Computed properties of NaIn2ClBr2 (I4/mmm)

This crystal was modelled from KIn2ClBr2 (I4/mmm) by replacing K by Na.

How was it computed?
We optimised the atoms and lattice with plane-wave r2SCAN in our DFT code, keeping the symmetry. We then ran G0W0@r2SCAN (VASP) on the result. For comparison we relaxed it with PBEsol (our DFT code).

Computing times, on virtual CPUs of a shared AMD EPYC server
Method | k-points | One run
r2SCAN (our DFT code) | 5×5×5 | 29 s on 1 CPU
PBEsol (our DFT code) | 5×5×5 | 16 s on 1 CPU
r2SCAN (our DFT code, second run) | 5×5×5 | 14 s on 1 CPU
HSE06 (our DFT code) | 4×4×4 | 25 s on 2 CPUs
G0W0@r2SCAN (VASP) | 4×4×4 | not given
evGW@r2SCAN (VASP) | 2×2×2 | not given
One run is the wall time to compute the 6-atom cell from scratch, at fixed geometry with those k-points, plus any analysis of its bands, orbitals and charges, which differs between methods. Semilocal runs correct the energies, forces and stresses of HSE06 (our DFT code) for a coarse k-mesh, and a single run's time leaves them out.

A machine-learned potential finds that this structure, once disturbed, distorts and gains at least 5 meV per atom. The G0W0@r2SCAN gap is rough, as its basis and k-mesh aren't fully converged. The formation energy's elemental references include the Br2 molecule.

Where are the atoms?
The crystal is tetragonal (I4/mmm). Its primitive cell in extended XYZ format, in Å:
6
Lattice="0 -4.5262 0 -4.5262 0 0 2.2631 -2.2631 -9.6564" pbc="T T T"
Cl -2.263 -2.263 0
Na 0 0 0
Br -2.263 -2.263 -6.871
Br 0 -4.526 -2.785
In -2.263 -2.263 -3.038
In 0 -4.526 -6.618

What does the calculation predict?
Band gap (eV): r2SCAN gives 2.03, G0W0@r2SCAN gives 3.05, PBEsol gives 1.36
Formation energy (eV/atom): r2SCAN gives −1.187, PBEsol gives −1.030
Volume per atom (Å³): r2SCAN gives 32.97, PBEsol gives 31.30
Harmonic-mean electron mass (m_e): r2SCAN gives 0.464, PBEsol gives 0.341

In r2SCAN the gap is nearly direct; the valence edge is mainly In s and Br p; the conduction edge is mainly In p. evGW@r2SCAN tends to overestimate gaps. The self-consistent evGW@r2SCAN in the program VASP gives a band gap of 3.12 eV.

What is known of its stability?
At 0 K, r2SCAN finds it unstable, with imaginary vibration at the zone centre (down to 60i cm⁻¹), though local-orbital PBEsol in the program SIESTA finds no imaginary vibration at the zone centre.